Relaxed structures: CaCu3Ir4O12

In CaCu3Ir4O12, one Cu atom in 6 was replaced by Fe or Ga. All runs used one cell of 40 atoms, in which the atoms and the lattice relaxed.

CaCu3Ir4O12 (Im-3), relaxed in r2SCAN+rVV10:
{"group": "Im-3", "cell": {"a": 7.425}, "sites": [["Ca", "2a", 0, 0, 0], ["Cu", "6b", 0, 0, 0.5], ["Ir", "8c", 0.25, 0.25, 0.25], ["O", "24g", 0, 0.3073, 0.1685]]}

Fe substituting for Cu in CaCu3Ir4O12 (Im-3), 1 in 6, spin-polarized, relaxed in r2SCAN:
{"group": "Pmmm", "cell": {"a": 7.447, "b": 7.457, "c": 7.481}, "sites": [["Ca", "1a", 0, 0, 0], ["Ca", "1h", 0.5, 0.5, 0.5], ["Cu", "1b", 0.5, 0, 0], ["Cu", "1d", 0.5, 0, 0.5], ["Cu", "1e", 0, 0.5, 0], ["Cu", "1f", 0.5, 0.5, 0], ["Cu", "1g", 0, 0.5, 0.5], ["Fe", "1c", 0, 0, 0.5], ["Ir", "8A", 0.2512, 0.2499, 0.2494], ["O", "4u", 0, 0.1723, 0.3152], ["O", "4v", 0.5, 0.3303, 0.1918], ["O", "4w", 0.3069, 0, 0.1694], ["O", "4x", 0.1944, 0.5, 0.3299], ["O", "4y", 0.1691, 0.3052, 0], ["O", "4z", 0.3272, 0.1894, 0.5]]}

Fe substituting for Cu in CaCu3Ir4O12 (Im-3), 1 in 6, spin-polarized, relaxed in PBEsol (doubtful):
{"group": "Pmmm", "cell": {"a": 7.411, "b": 7.435, "c": 7.436}, "sites": [["Ca", "1a", 0, 0, 0], ["Ca", "1h", 0.5, 0.5, 0.5], ["Cu", "1b", 0.5, 0, 0], ["Cu", "1d", 0.5, 0, 0.5], ["Cu", "1e", 0, 0.5, 0], ["Cu", "1f", 0.5, 0.5, 0], ["Cu", "1g", 0, 0.5, 0.5], ["Fe", "1c", 0, 0, 0.5], ["Ir", "8A", 0.2498, 0.2508, 0.2495], ["O", "4u", 0, 0.3055, 0.1682], ["O", "4v", 0.5, 0.1956, 0.3313], ["O", "4w", 0.1713, 0, 0.3159], ["O", "4x", 0.3309, 0.5, 0.1926], ["O", "4y", 0.3028, 0.1668, 0], ["O", "4z", 0.1919, 0.3298, 0.5]]}

Fe substituting for Cu in CaCu3Ir4O12 (Im-3), 1 in 6, spin-polarized, relaxed in r2SCAN+rVV10:
{"group": "Pmmm", "cell": {"a": 7.427, "b": 7.436, "c": 7.461}, "sites": [["Ca", "1a", 0, 0, 0], ["Ca", "1h", 0.5, 0.5, 0.5], ["Cu", "1b", 0.5, 0, 0], ["Cu", "1d", 0.5, 0, 0.5], ["Cu", "1e", 0, 0.5, 0], ["Cu", "1f", 0.5, 0.5, 0], ["Cu", "1g", 0, 0.5, 0.5], ["Fe", "1c", 0, 0, 0.5], ["Ir", "8A", 0.2512, 0.2499, 0.2494], ["O", "4u", 0, 0.1725, 0.3155], ["O", "4v", 0.5, 0.3302, 0.1914], ["O", "4w", 0.3069, 0, 0.1693], ["O", "4x", 0.1943, 0.5, 0.33], ["O", "4y", 0.1689, 0.3052, 0], ["O", "4z", 0.3274, 0.1893, 0.5]]}

Ga substituting for Cu in CaCu3Ir4O12 (Im-3), 1 in 6, relaxed in r2SCAN:
40
Lattice="0 0 7.431 -7.4982 -0.0963 0 -0.0963 -7.3874 0" pbc="T T T"
Cu -3.85 -7.433 0.006
Ca -0.105 -7.384 0.006
O -5.404 -6.346 0.006
O -2.702 -5.934 0.006
Cu -3.803 -3.74 0.006
Cu -0.054 -3.691 0.006
O -4.898 -1.546 0.006
O -2.2 -1.132 0.006
O -0.068 -5.114 1.249
O -0.04 -2.269 1.249
O -5.07 -3.743 1.425
O -2.546 -3.735 1.431
Ir -5.673 -5.57 1.851
Ir -1.935 -5.583 1.856
Ir -5.67 -1.895 1.854
Ir -1.933 -1.908 1.85
O -6.319 -7.399 2.297
O -1.28 -0.079 2.295
O -3.806 -5.992 2.474
O -3.8 -1.486 2.474
Cu -3.851 -7.433 3.721
O -1.086 -5.339 3.721
O -5.963 -4.813 3.721
Ca -3.801 -3.74 3.721
Cu -0.055 -3.69 3.721
O -1.643 -2.662 3.721
O -6.524 -2.135 3.721
Ga -0.003 -0.008 3.721
O -3.806 -5.992 4.969
O -3.8 -1.486 4.969
O -6.319 -7.399 5.145
O -1.28 -0.079 5.148
Ir -5.673 -5.57 5.592
Ir -1.935 -5.583 5.587
Ir -5.67 -1.895 5.589
Ir -1.933 -1.908 5.593
O -5.07 -3.743 6.018
O -2.546 -3.735 6.011
O -0.068 -5.114 6.194
O -0.04 -2.269 6.193

Ga substituting for Cu in CaCu3Ir4O12 (Im-3), 1 in 6, relaxed in PBEsol:
40
Lattice="0 0 7.4131 -7.4667 -0.0898 0 -0.0897 -7.3752 0" pbc="T T T"
Cu -3.829 -7.417 0.006
Ca -0.095 -7.372 0.006
O -5.391 -6.328 0.006
O -2.695 -5.897 0.006
Cu -3.784 -3.73 0.006
Cu -0.05 -3.685 0.006
O -4.872 -1.563 0.006
O -2.177 -1.132 0.006
O -0.065 -5.121 1.248
O -0.036 -2.249 1.248
O -5.045 -3.731 1.44
O -2.525 -3.728 1.442
Ir -5.646 -5.555 1.846
Ir -1.922 -1.904 1.846
Ir -1.923 -5.571 1.851
Ir -5.645 -1.889 1.851
O -6.283 -7.385 2.273
O -1.283 -0.074 2.272
O -3.784 -5.965 2.466
O -3.783 -1.495 2.466
Cu -3.829 -7.417 3.712
Ga -0.095 -7.374 3.712
O -1.079 -5.35 3.712
O -5.927 -4.809 3.712
Ca -3.784 -3.73 3.712
Cu -0.051 -3.685 3.712
O -1.64 -2.65 3.712
O -6.49 -2.109 3.712
O -3.784 -5.965 4.959
O -3.783 -1.495 4.959
O -6.283 -7.385 5.152
O -1.283 -0.074 5.153
Ir -5.646 -5.555 5.579
Ir -1.923 -5.571 5.574
Ir -5.645 -1.889 5.574
Ir -1.922 -1.904 5.579
O -5.045 -3.731 5.985
O -2.525 -3.728 5.983
O -0.065 -5.121 6.177
O -0.036 -2.249 6.177

Ga substituting for Cu in CaCu3Ir4O12 (Im-3), 1 in 6, relaxed in r2SCAN+rVV10:
40
Lattice="0 0 7.3992 -7.4796 -0.1013 0 -0.1012 -7.3735 0" pbc="T T T"
Cu -3.847 -7.422 0.006
Ca -0.109 -7.373 0.006
O -5.401 -6.346 0.006
O -2.716 -5.916 0.006
Cu -3.796 -3.734 0.006
Cu -0.057 -3.684 0.006
O -4.877 -1.553 0.006
O -2.189 -1.123 0.006
O -0.072 -5.1 1.246
O -0.041 -2.268 1.246
O -5.054 -3.74 1.421
O -2.539 -3.729 1.422
Ir -5.662 -5.564 1.842
Ir -1.935 -5.574 1.846
Ir -5.657 -1.896 1.847
Ir -1.93 -1.906 1.843
O -6.312 -7.389 2.285
O -1.28 -0.081 2.284
O -3.8 -5.987 2.461
O -3.792 -1.482 2.461
Cu -3.847 -7.421 3.706
Ga -0.107 -7.368 3.706
O -1.076 -5.336 3.706
O -5.946 -4.803 3.706
Ca -3.795 -3.737 3.706
Cu -0.056 -3.684 3.706
O -1.645 -2.667 3.706
O -6.515 -2.135 3.706
O -3.8 -5.987 4.95
O -3.792 -1.482 4.95
O -6.312 -7.389 5.126
O -1.28 -0.081 5.127
Ir -5.662 -5.564 5.569
Ir -1.935 -5.574 5.565
Ir -5.657 -1.896 5.565
Ir -1.93 -1.906 5.568
O -5.054 -3.74 5.99
O -2.539 -3.729 5.989
O -0.072 -5.1 6.165
O -0.041 -2.268 6.165
